Relaxed structures: ZrMn2O6

Hydrostatic pressure was applied to ZrMn2O6. The atoms and the lattice relaxed at each pressure.

ZrMn2O6 (P-31m), spin-polarized, not the ground state, relaxed in HSE06:
{"group": "P-31m", "cell": {"a": 4.837, "c": 4.556}, "sites": [["Mn", "2c", "1/3", "2/3", 0], ["O", "6k", 0, 0.3518, 0.2255], ["Zr", "1b", 0, 0, 0.5]]}

ZrMn2O6 (P-31m), at 2.5 GPa, spin-polarized, not the ground state, relaxed in HSE06:
{"group": "P-31m", "cell": {"a": 4.823, "c": 4.535}, "sites": [["Mn", "2c", "1/3", "2/3", 0], ["O", "6k", 0, 0.3521, 0.2262], ["Zr", "1b", 0, 0, 0.5]]}

ZrMn2O6 (P-31m), at 2.5 GPa, spin-polarized, not the ground state, relaxed in PBEsol:
{"group": "P-31m", "cell": {"a": 4.824, "c": 4.525}, "sites": [["Mn", "2c", "1/3", "2/3", 0], ["O", "6k", 0, 0.3517, 0.2275], ["Zr", "1b", 0, 0, 0.5]]}

ZrMn2O6 (P-31m), at 2.5 GPa, spin-polarized, not the ground state, relaxed in r2SCAN:
{"group": "P-31m", "cell": {"a": 4.839, "c": 4.545}, "sites": [["Mn", "2c", "1/3", "2/3", 0], ["O", "6k", 0, 0.3521, 0.2272], ["Zr", "1b", 0, 0, 0.5]]}

ZrMn2O6 (P-31m), at 2.5 GPa, spin-polarized, not the ground state, relaxed in r2SCAN+rVV10:
{"group": "P-31m", "cell": {"a": 4.831, "c": 4.531}, "sites": [["Mn", "2c", "1/3", "2/3", 0], ["O", "6k", 0, 0.3524, 0.2278], ["Zr", "1b", 0, 0, 0.5]]}

ZrMn2O6 (P-31m), at 5 GPa, spin-polarized, not the ground state, relaxed in HSE06:
{"group": "P-31m", "cell": {"a": 4.81, "c": 4.515}, "sites": [["Mn", "2c", "1/3", "2/3", 0], ["O", "6k", 0, 0.3524, 0.2269], ["Zr", "1b", 0, 0, 0.5]]}

ZrMn2O6 (P-31m), at 5 GPa, spin-polarized, not the ground state, relaxed in PBEsol:
{"group": "P-31m", "cell": {"a": 4.811, "c": 4.504}, "sites": [["Mn", "2c", "1/3", "2/3", 0], ["O", "6k", 0, 0.3521, 0.2282], ["Zr", "1b", 0, 0, 0.5]]}

ZrMn2O6 (P-31m), at 5 GPa, spin-polarized, not the ground state, relaxed in r2SCAN:
{"group": "P-31m", "cell": {"a": 4.826, "c": 4.524}, "sites": [["Mn", "2c", "1/3", "2/3", 0], ["O", "6k", 0, 0.3525, 0.2279], ["Zr", "1b", 0, 0, 0.5]]}

ZrMn2O6 (P-31m), at 5 GPa, spin-polarized, not the ground state, relaxed in r2SCAN+rVV10:
{"group": "P-31m", "cell": {"a": 4.818, "c": 4.51}, "sites": [["Mn", "2c", "1/3", "2/3", 0], ["O", "6k", 0, 0.3528, 0.2285], ["Zr", "1b", 0, 0, 0.5]]}

ZrMn2O6 (P-31m), at 7.5 GPa, spin-polarized, not the ground state, relaxed in HSE06:
{"group": "P-31m", "cell": {"a": 4.797, "c": 4.495}, "sites": [["Mn", "2c", "1/3", "2/3", 0], ["O", "6k", 0, 0.3527, 0.2275], ["Zr", "1b", 0, 0, 0.5]]}

ZrMn2O6 (P-31m), at 7.5 GPa, spin-polarized, not the ground state, relaxed in PBEsol:
{"group": "P-31m", "cell": {"a": 4.798, "c": 4.483}, "sites": [["Mn", "2c", "1/3", "2/3", 0], ["O", "6k", 0, 0.3525, 0.229], ["Zr", "1b", 0, 0, 0.5]]}

ZrMn2O6 (P-31m), at 7.5 GPa, spin-polarized, not the ground state, relaxed in r2SCAN:
{"group": "P-31m", "cell": {"a": 4.813, "c": 4.504}, "sites": [["Mn", "2c", "1/3", "2/3", 0], ["O", "6k", 0, 0.3528, 0.2286], ["Zr", "1b", 0, 0, 0.5]]}

ZrMn2O6 (P-31m), at 7.5 GPa, spin-polarized, not the ground state, relaxed in r2SCAN+rVV10:
{"group": "P-31m", "cell": {"a": 4.805, "c": 4.49}, "sites": [["Mn", "2c", "1/3", "2/3", 0], ["O", "6k", 0, 0.3531, 0.2292], ["Zr", "1b", 0, 0, 0.5]]}

ZrMn2O6 (P-31m), at 10 GPa, spin-polarized, not the ground state, relaxed in HSE06:
{"group": "P-31m", "cell": {"a": 4.785, "c": 4.477}, "sites": [["Mn", "2c", "1/3", "2/3", 0], ["O", "6k", 0, 0.353, 0.2281], ["Zr", "1b", 0, 0, 0.5]]}

ZrMn2O6 (P-31m), at 10 GPa, spin-polarized, not the ground state, relaxed in PBEsol:
{"group": "P-31m", "cell": {"a": 4.786, "c": 4.462}, "sites": [["Mn", "2c", "1/3", "2/3", 0], ["O", "6k", 0, 0.3529, 0.2297], ["Zr", "1b", 0, 0, 0.5]]}

ZrMn2O6 (P-31m), at 10 GPa, spin-polarized, not the ground state, relaxed in r2SCAN:
{"group": "P-31m", "cell": {"a": 4.801, "c": 4.485}, "sites": [["Mn", "2c", "1/3", "2/3", 0], ["O", "6k", 0, 0.3531, 0.2292], ["Zr", "1b", 0, 0, 0.5]]}

ZrMn2O6 (P-31m), at 10 GPa, spin-polarized, not the ground state, relaxed in r2SCAN+rVV10:
{"group": "P-31m", "cell": {"a": 4.794, "c": 4.471}, "sites": [["Mn", "2c", "1/3", "2/3", 0], ["O", "6k", 0, 0.3535, 0.2298], ["Zr", "1b", 0, 0, 0.5]]}
